Co3NiB2 (Cmcm)

This crystal was derived from Fe3NiB2 (Cmcm; itself made from Fe2B by substitution) by replacing Fe by Co.

Method
VASP relaxed the cell in PBEsol, with PBE PAW potentials (B, Co, Ni), a 520 eV cutoff, Gaussian smearing of 0.1 eV. That geometry also served for LDA (GPAW). A copy was also relaxed with the machine-learned potential SevenNet-l3i5.

Computing times, on virtual CPUs of a shared Intel Xeon server
Method | k-points | One run
PBEsol (VASP) | 6×6×7 | not given
LDA (GPAW) | 6×6×7 | 6.6 min on 4 CPUs
SevenNet-l3i5 | n/a | 1.3 s on 1 CPU
One run is the wall time to compute the 12-atom cell from scratch, at fixed geometry with those k-points, plus any analysis of its bands, orbitals and charges, which differs between methods.

The density of states is a broadened average over interpolated bands, and can be 20% or more from the value at the Fermi level itself. Bulk Co3NiB2 was computed with parallel spins. At its relaxed geometry under PBEsol, one antiparallel start ends about 35 meV per magnetic atom higher, and no other order was tried.

Properties
Property | PBEsol | SevenNet-l3i5 | LDA
Formation energy (eV/atom) | −0.310 | −0.276 | n/a
Spin moment per atom (μB) | 0.39 | n/a | 0.33
Volume per atom (Å³) | 8.38 | 8.75 | n/a
Bulk modulus (GPa) | n/a | 260 | n/a
Density of states within 0.4 eV of E_F (states/eV per atom) | 1.05 | n/a | 1.11

It has no band gap in PBEsol, and the states at the Fermi level are mainly Co d.

Stability
At 0 K, SevenNet-l3i5 finds no imaginary vibration at the zone centre.

Structure
The crystal is orthorhombic, Cmcm (No. 63), with a = 6.968 Å, b = 6.947 Å, c = 4.152 Å. Its sites are B 8e (0.251, 0, 0); Co 4c (0, 0.580, 1/4), 8g (0.166, 0.251, 1/4); Ni 4c (0, 0.085, 3/4).